Relaxed structures: ScTi2InC

In ScTi2InC, every Sc atom was replaced by Y, Lu or Hf. Each began in the structure of ScTi2InC, and the atoms and the lattice relaxed within its symmetry.

ScTi2InC (P4/mmm), relaxed in LDA (VASP):
{"group": "P4/mmm", "cell": {"a": 4.195, "c": 4.389}, "sites": [["C", "1b", 0, 0, 0.5], ["In", "1c", 0.5, 0.5, 0], ["Sc", "1a", 0, 0, 0], ["Ti", "2e", 0, 0.5, 0.5]]}

ScTi2InC (P4/mmm), relaxed in SOGGA (VASP):
{"group": "P4/mmm", "cell": {"a": 4.224, "c": 4.423}, "sites": [["C", "1b", 0, 0, 0.5], ["In", "1c", 0.5, 0.5, 0], ["Sc", "1a", 0, 0, 0], ["Ti", "2e", 0, 0.5, 0.5]]}

ScTi2InC (P4/mmm), relaxed in optB88-vdW (CP2K):
{"group": "P4/mmm", "cell": {"a": 4.275, "c": 4.475}, "sites": [["C", "1b", 0, 0, 0.5], ["In", "1c", 0.5, 0.5, 0], ["Sc", "1a", 0, 0, 0], ["Ti", "2e", 0, 0.5, 0.5]]}

YTi2InC (P4/mmm), relaxed in LDA (VASP):
{"group": "P4/mmm", "cell": {"a": 4.255, "c": 4.684}, "sites": [["C", "1b", 0, 0, 0.5], ["In", "1c", 0.5, 0.5, 0], ["Ti", "2e", 0, 0.5, 0.5], ["Y", "1a", 0, 0, 0]]}

YTi2InC (P4/mmm), relaxed in SOGGA (VASP):
{"group": "P4/mmm", "cell": {"a": 4.283, "c": 4.71}, "sites": [["C", "1b", 0, 0, 0.5], ["In", "1c", 0.5, 0.5, 0], ["Ti", "2e", 0, 0.5, 0.5], ["Y", "1a", 0, 0, 0]]}

LuTi2InC (P4/mmm), relaxed in PBEsol (our DFT code):
{"group": "P4/mmm", "cell": {"a": 4.263, "c": 4.591}, "sites": [["C", "1b", 0, 0, 0.5], ["In", "1c", 0.5, 0.5, 0], ["Lu", "1a", 0, 0, 0], ["Ti", "2e", 0, 0.5, 0.5]]}

LuTi2InC (P4/mmm), relaxed in LDA (VASP):
{"group": "P4/mmm", "cell": {"a": 4.228, "c": 4.553}, "sites": [["C", "1b", 0, 0, 0.5], ["In", "1c", 0.5, 0.5, 0], ["Lu", "1a", 0, 0, 0], ["Ti", "2e", 0, 0.5, 0.5]]}

LuTi2InC (P4/mmm), relaxed in SOGGA (VASP):
{"group": "P4/mmm", "cell": {"a": 4.258, "c": 4.585}, "sites": [["C", "1b", 0, 0, 0.5], ["In", "1c", 0.5, 0.5, 0], ["Lu", "1a", 0, 0, 0], ["Ti", "2e", 0, 0.5, 0.5]]}

LuTi2InC (P4/mmm), relaxed in HSE06 (our DFT code):
{"group": "P4/mmm", "cell": {"a": 4.283, "c": 4.643}, "sites": [["C", "1b", 0, 0, 0.5], ["In", "1c", 0.5, 0.5, 0], ["Lu", "1a", 0, 0, 0], ["Ti", "2e", 0, 0.5, 0.5]]}

HfTi2InC (P4/mmm), relaxed in PBEsol (our DFT code):
{"group": "P4/mmm", "cell": {"a": 4.226, "c": 4.44}, "sites": [["C", "1b", 0, 0, 0.5], ["Hf", "1a", 0, 0, 0], ["In", "1c", 0.5, 0.5, 0], ["Ti", "2e", 0, 0.5, 0.5]]}

HfTi2InC (P4/mmm), relaxed in LDA (VASP):
{"group": "P4/mmm", "cell": {"a": 4.19, "c": 4.406}, "sites": [["C", "1b", 0, 0, 0.5], ["Hf", "1a", 0, 0, 0], ["In", "1c", 0.5, 0.5, 0], ["Ti", "2e", 0, 0.5, 0.5]]}

HfTi2InC (P4/mmm), relaxed in SOGGA (VASP):
{"group": "P4/mmm", "cell": {"a": 4.218, "c": 4.429}, "sites": [["C", "1b", 0, 0, 0.5], ["Hf", "1a", 0, 0, 0], ["In", "1c", 0.5, 0.5, 0], ["Ti", "2e", 0, 0.5, 0.5]]}

HfTi2InC (P4/mmm), relaxed in HSE06 (our DFT code):
{"group": "P4/mmm", "cell": {"a": 4.244, "c": 4.463}, "sites": [["C", "1b", 0, 0, 0.5], ["Hf", "1a", 0, 0, 0], ["In", "1c", 0.5, 0.5, 0], ["Ti", "2e", 0, 0.5, 0.5]]}

HfTi2InC (P4/mmm), relaxed in optB88-vdW (CP2K):
{"group": "P4/mmm", "cell": {"a": 4.275, "c": 4.483}, "sites": [["C", "1b", 0, 0, 0.5], ["Hf", "1a", 0, 0, 0], ["In", "1c", 0.5, 0.5, 0], ["Ti", "2e", 0, 0.5, 0.5]]}

LuTi2InC (P4/mmm), held on the lattice of ScTi2InC, relaxed in r2SCAN (our DFT code):
{"group": "P4/mmm", "cell": {"a": 4.263, "c": 4.471}, "sites": [["C", "1b", 0, 0, 0.5], ["In", "1c", 0.5, 0.5, 0], ["Lu", "1a", 0, 0, 0], ["Ti", "2e", 0, 0.5, 0.5]]}

LuTi2InC (P4/mmm), held on the lattice of ScTi2InC, relaxed in PBEsol (our DFT code):
{"group": "P4/mmm", "cell": {"a": 4.23, "c": 4.428}, "sites": [["C", "1b", 0, 0, 0.5], ["In", "1c", 0.5, 0.5, 0], ["Lu", "1a", 0, 0, 0], ["Ti", "2e", 0, 0.5, 0.5]]}

LuTi2InC (P4/mmm), held on the lattice of ScTi2InC, relaxed in LDA (VASP):
{"group": "P4/mmm", "cell": {"a": 4.195, "c": 4.389}, "sites": [["C", "1b", 0, 0, 0.5], ["In", "1c", 0.5, 0.5, 0], ["Lu", "1a", 0, 0, 0], ["Ti", "2e", 0, 0.5, 0.5]]}

LuTi2InC (P4/mmm), held on the lattice of ScTi2InC, relaxed in SOGGA (VASP):
{"group": "P4/mmm", "cell": {"a": 4.224, "c": 4.423}, "sites": [["C", "1b", 0, 0, 0.5], ["In", "1c", 0.5, 0.5, 0], ["Lu", "1a", 0, 0, 0], ["Ti", "2e", 0, 0.5, 0.5]]}

LuTi2InC (P4/mmm), held on the lattice of ScTi2InC, relaxed in HSE06 (our DFT code):
{"group": "P4/mmm", "cell": {"a": 4.245, "c": 4.454}, "sites": [["C", "1b", 0, 0, 0.5], ["In", "1c", 0.5, 0.5, 0], ["Lu", "1a", 0, 0, 0], ["Ti", "2e", 0, 0.5, 0.5]]}
